Relaxed structures: Al2CS

Films of Al2CS with (11-20) faces were cut to different thicknesses. Each has the bulk's composition, and bare surfaces. Indices refer to the conventional cell of the ordered crystal (R3m). The in-plane lattice was held at the bulk's, and all atoms relaxed.

The (11-20) surface of Al2CS (R3m), 5.2 Å film, relaxed in PBE (GPAW):
12
Lattice="6.3955 -0.0001 0 -1.8719 5.6932 0 0 0 16.4599" pbc="T T F"
S 3.375 2.15 6.316
C -0.829 4.915 6.488
Al 0.867 5.672 6.61
Al -0.781 3.047 6.844
Al 0.379 0.005 8.23
C 0.21 2.03 8.23
Al 2.065 2.695 8.23
S 2.495 4.977 8.23
Al -0.781 3.047 9.616
Al 0.867 5.672 9.85
C -0.829 4.915 9.972
S 3.375 2.15 10.144

The (11-20) surface of Al2CS (R3m), 8.6 Å film, relaxed in PBE (GPAW):
20
Lattice="6.3955 -0.0001 0 -1.8719 5.6932 0 0 0 19.9199" pbc="T T F"
S 3.358 2.18 6.26
Al 2.714 0.017 6.591
C -0.837 4.937 6.562
Al -0.857 3.089 6.991
Al 1.992 2.709 8.086
Al 0.373 0.055 8.246
S 2.448 4.988 8.155
C 0.174 2.054 8.261
S 3.335 2.117 9.96
Al -0.495 2.912 9.96
C -0.841 4.898 9.96
Al 0.993 5.521 9.96
Al 0.373 0.055 11.673
C 0.174 2.054 11.659
Al 1.992 2.709 11.834
S 2.448 4.988 11.765
Al -0.857 3.089 12.929
Al 2.714 0.017 13.329
C -0.837 4.937 13.358
S 3.358 2.18 13.659
